Relaxed structures: BeSiN2

The crystal structure of BeSiN2 was changed from Pca21 to P3m1, Pna21 or I-42d. The composition was held, and the atoms and the lattice relaxed within each structure's symmetry.

BeSiN2 (Pca21), relaxed in PBEsol (GPAW):
{"group": "Pca2_1", "cell": {"a": 4.996, "b": 5.841, "c": 4.699}, "sites": [["Be", "4a", 0.0965, 0.3938, 0.0117], ["N", "4a", 0.0825, 0.3783, 0.379], ["N", "4a", 0.0922, 0.8851, 0.3703], ["Si", "4a", 0.0715, 0.8598, 0.9922]]}

BeSiN2 (P3m1), relaxed in PBEsol (GPAW):
{"group": "P3m1", "cell": {"a": 2.888, "c": 4.702}, "sites": [["Be", "1b", "1/3", "2/3", 0.5181], ["N", "1b", "1/3", "2/3", 0.1261], ["N", "1c", "2/3", "1/3", 0.6237], ["Si", "1c", "2/3", "1/3", 0.9821]]}

BeSiN2 (Pna21), relaxed in PBEsol (GPAW):
{"group": "Pna2_1", "cell": {"a": 4.99, "b": 5.762, "c": 4.691}, "sites": [["Be", "4a", 0.0831, 0.6252, 0.9999], ["N", "4a", 0.0799, 0.1231, 0.3748], ["N", "4a", 0.0837, 0.6271, 0.3781], ["Si", "4a", 0.0854, 0.1251, 0.9993]]}
